Relaxed structures: HfAl

Films of HfAl with (110) faces were cut to different thicknesses. Each has the bulk's composition, and bare surfaces. The in-plane lattice was held at the bulk's, and all atoms relaxed.

HfAl (Cmcm), relaxed in r2SCAN (VASP):
{"group": "Cmcm", "cell": {"a": 3.239, "b": 10.803, "c": 4.275}, "sites": [["Al", "4c", 0, 0.4298, 0.25], ["Hf", "4c", 0, 0.1626, 0.25]]}

The (110) surface of HfAl (Cmcm), 6.2 Å film, relaxed in r2SCAN (VASP):
8
Lattice="4.2755 0 0 0 5.6392 0 0 0 18.1574" pbc="T T F"
Hf 3.207 1.778 6.748
Al 3.207 4.563 7.177
Al 1.069 0.333 7.815
Hf 1.069 3.086 8.508
Hf 3.207 0.714 9.649
Al 3.207 3.467 10.342
Al 1.069 4.875 10.98
Hf 1.069 2.022 11.409

The (110) surface of HfAl (Cmcm), 6.2 Å film, relaxed in PBEsol (GPAW):
8
Lattice="4.2746 0 0 0 5.6332 0 0 0 18.1574" pbc="T T F"
Hf 3.206 1.736 6.776
Al 3.206 4.507 7.237
Al 1.069 0.278 7.839
Hf 1.069 3.024 8.513
Hf 3.206 0.771 9.644
Al 3.206 3.517 10.318
Al 1.069 4.922 10.92
Hf 1.069 2.059 11.382

The (110) surface of HfAl (Cmcm), 9.3 Å film, relaxed in r2SCAN (VASP):
12
Lattice="4.2755 0 0 0 5.6392 0 0 0 21.2409" pbc="T T F"
Hf 3.207 1.803 6.717
Al 3.207 4.529 7.346
Al 1.069 0.335 7.702
Hf 1.069 3.041 8.518
Hf 3.207 0.782 9.575
Al 3.207 3.543 10.358
Al 1.069 4.976 10.883
Hf 1.069 2.098 11.666
Hf 3.207 5.478 12.723
Al 3.207 2.545 13.539
Al 1.069 3.99 13.895
Hf 1.069 1.077 14.524

The (110) surface of HfAl (Cmcm), 9.3 Å film, relaxed in PBEsol (GPAW):
12
Lattice="4.2746 0 0 0 5.6332 0 0 0 21.2409" pbc="T T F"
Hf 3.206 1.789 6.754
Al 3.206 4.511 7.369
Al 1.069 0.313 7.744
Hf 1.069 3.018 8.526
Hf 3.206 0.787 9.59
Al 3.206 3.54 10.361
Al 1.069 4.97 10.88
Hf 1.069 2.09 11.651
Hf 3.206 5.492 12.714
Al 3.206 2.564 13.497
Al 1.069 3.999 13.872
Hf 1.069 1.088 14.487

The (110) surface of HfAl (Cmcm), 12.3 Å film, relaxed in r2SCAN (VASP):
16
Lattice="4.2755 0 0 0 5.6392 0 0 0 24.3245" pbc="T T F"
Hf 3.207 1.812 6.7
Al 3.207 4.55 7.263
Al 1.069 0.342 7.701
Hf 1.069 3.062 8.511
Hf 3.207 0.804 9.556
Al 3.207 3.547 10.371
Al 1.069 4.989 10.844
Hf 1.069 2.126 11.64
Hf 3.207 5.473 12.685
Al 3.207 2.61 13.48
Al 1.069 4.052 13.954
Hf 1.069 1.156 14.768
Hf 3.207 4.537 15.813
Al 3.207 1.618 16.623
Al 1.069 3.049 17.061
Hf 1.069 0.148 17.624

The (110) surface of HfAl (Cmcm), 12.3 Å film, relaxed in PBEsol (GPAW):
16
Lattice="4.2746 0 0 0 5.6332 0 0 0 24.3245" pbc="T T F"
Hf 3.206 1.789 6.751
Al 3.206 4.516 7.314
Al 1.069 0.304 7.75
Hf 1.069 3.022 8.532
Hf 3.206 0.808 9.578
Al 3.206 3.541 10.381
Al 1.069 4.984 10.854
Hf 1.069 2.117 11.635
Hf 3.206 5.475 12.689
Al 3.206 2.607 13.47
Al 1.069 4.051 13.943
Hf 1.069 1.15 14.747
Hf 3.206 4.57 15.792
Al 3.206 1.654 16.574
Al 1.069 3.075 17.01
Hf 1.069 0.169 17.574
